Relaxed structures: Rb2KTeH

In Rb2KTeH, every K atom was replaced by Li, Na or Cs. Each began in the structure of Rb2KTeH, and the atoms and the lattice relaxed within its symmetry.

Rb2KTeH (P4/mmm), relaxed in LDA (GPAW):
{"group": "P4/mmm", "cell": {"a": 5.376, "c": 5.252}, "sites": [["H", "1b", 0, 0, 0.5], ["K", "1a", 0, 0, 0], ["Rb", "2e", 0, 0.5, 0.5], ["Te", "1c", 0.5, 0.5, 0]]}

Rb2LiTeH (P4/mmm), unstable to distortion according to a learned potential, relaxed in PBEsol (Quantum ESPRESSO):
{"group": "P4/mmm", "cell": {"a": 5.529, "c": 4.745}, "sites": [["H", "1b", 0, 0, 0.5], ["Li", "1a", 0, 0, 0], ["Rb", "2e", 0, 0.5, 0.5], ["Te", "1c", 0.5, 0.5, 0]]}

Rb2LiTeH (P4/mmm), unstable to distortion according to a learned potential, relaxed in r2SCAN (VASP):
{"group": "P4/mmm", "cell": {"a": 5.606, "c": 4.826}, "sites": [["H", "1b", 0, 0, 0.5], ["Li", "1a", 0, 0, 0], ["Rb", "2e", 0, 0.5, 0.5], ["Te", "1c", 0.5, 0.5, 0]]}

Rb2LiTeH (P4/mmm), unstable to distortion according to a learned potential, relaxed in LDA (GPAW):
{"group": "P4/mmm", "cell": {"a": 5.429, "c": 4.668}, "sites": [["H", "1b", 0, 0, 0.5], ["Li", "1a", 0, 0, 0], ["Rb", "2e", 0, 0.5, 0.5], ["Te", "1c", 0.5, 0.5, 0]]}

Rb2NaTeH (P4/mmm), unstable to distortion according to a learned potential, relaxed in PBEsol (Quantum ESPRESSO):
{"group": "P4/mmm", "cell": {"a": 5.497, "c": 5.021}, "sites": [["H", "1b", 0, 0, 0.5], ["Na", "1a", 0, 0, 0], ["Rb", "2e", 0, 0.5, 0.5], ["Te", "1c", 0.5, 0.5, 0]]}

Rb2NaTeH (P4/mmm), unstable to distortion according to a learned potential, relaxed in r2SCAN (VASP):
{"group": "P4/mmm", "cell": {"a": 5.557, "c": 5.1}, "sites": [["H", "1b", 0, 0, 0.5], ["Na", "1a", 0, 0, 0], ["Rb", "2e", 0, 0.5, 0.5], ["Te", "1c", 0.5, 0.5, 0]]}

Rb2NaTeH (P4/mmm), unstable to distortion according to a learned potential, relaxed in LDA (GPAW):
{"group": "P4/mmm", "cell": {"a": 5.392, "c": 4.915}, "sites": [["H", "1b", 0, 0, 0.5], ["Na", "1a", 0, 0, 0], ["Rb", "2e", 0, 0.5, 0.5], ["Te", "1c", 0.5, 0.5, 0]]}

Rb2CsTeH (P4/mmm), unstable to distortion according to a learned potential, relaxed in PBEsol (Quantum ESPRESSO):
{"group": "P4/mmm", "cell": {"a": 5.586, "c": 5.724}, "sites": [["Cs", "1a", 0, 0, 0], ["H", "1b", 0, 0, 0.5], ["Rb", "2e", 0, 0.5, 0.5], ["Te", "1c", 0.5, 0.5, 0]]}

Rb2CsTeH (P4/mmm), unstable to distortion according to a learned potential, relaxed in r2SCAN (VASP):
{"group": "P4/mmm", "cell": {"a": 5.684, "c": 5.815}, "sites": [["Cs", "1a", 0, 0, 0], ["H", "1b", 0, 0, 0.5], ["Rb", "2e", 0, 0.5, 0.5], ["Te", "1c", 0.5, 0.5, 0]]}

Rb2CsTeH (P4/mmm), unstable to distortion according to a learned potential, relaxed in LDA (GPAW):
{"group": "P4/mmm", "cell": {"a": 5.468, "c": 5.601}, "sites": [["Cs", "1a", 0, 0, 0], ["H", "1b", 0, 0, 0.5], ["Rb", "2e", 0, 0.5, 0.5], ["Te", "1c", 0.5, 0.5, 0]]}
